Orthorhombic CdCuMg2O4 from first principles

CdCuMg2O4 was derived from CdSnZn2O4 (Pmm2; itself made from SnO by substitution) by replacing Zn by Mg, then replacing Sn by Cu.

How was it computed?
The geometry is from r2SCAN+rVV10 (VASP, 520 eV cutoff) under symmetry constraints. Single-point runs followed with the hybrid HSE06 (VASP). Values from rev-vdW-DF2 (VASP) follow a separate relaxation.

Computing times, on virtual CPUs of a shared Intel Xeon server
Method | k-points | One run
r2SCAN+rVV10 (VASP) | 7×7×10 | 4.8 min on 8 CPUs
rev-vdW-DF2 (VASP) | 7×7×10 | 6.7 min on 1 CPU
HSE06 (VASP) | 4×4×6 | 28 min on 16 CPUs
One run is the wall time to compute the 8-atom cell from scratch, at fixed geometry with those k-points, plus any analysis of its bands, orbitals and charges, which differs between methods.

The cell's proportions changed by 28% as it relaxed. A machine-learned potential finds that this structure, once disturbed, distorts and gains at least 223 meV per atom. The spins were started parallel, and another order may lie lower.

Where are the atoms?
data_CdCuMg2O4
_symmetry_space_group_name_H-M 'Pmm2'
_symmetry_Int_Tables_number 25
_cell_length_a 5.47
_cell_length_b 5.476
_cell_length_c 3.172
_cell_angle_alpha 90
_cell_angle_beta 90
_cell_angle_gamma 90
loop_
_atom_site_label
_atom_site_fract_x
_atom_site_fract_y
_atom_site_fract_z
O1 0.2502 0.2493 0.0655
Mg1 0 0.5 0.1445
Mg2 0 0 0.9125
Cd1 0.5 0.5 0.5955
Cu1 0.5 0 0.0856

What does the calculation predict?
Property | Method and value
Band gap (eV) | r2SCAN+rVV10 gives 0.30, HSE06 gives 1.55, rev-vdW-DF2 gives 0.00
Formation energy (eV/atom) | r2SCAN+rVV10 gives −1.686, rev-vdW-DF2 gives −1.579
Spin moment per atom (μB) | r2SCAN+rVV10 gives 0.12, HSE06 gives 0.12, rev-vdW-DF2 gives 0.08
Volume per atom (Å³) | r2SCAN+rVV10 gives 11.88, rev-vdW-DF2 gives 12.14

In r2SCAN+rVV10 the valence edge is mainly O p and Cu d; the conduction edge is mainly Cu d.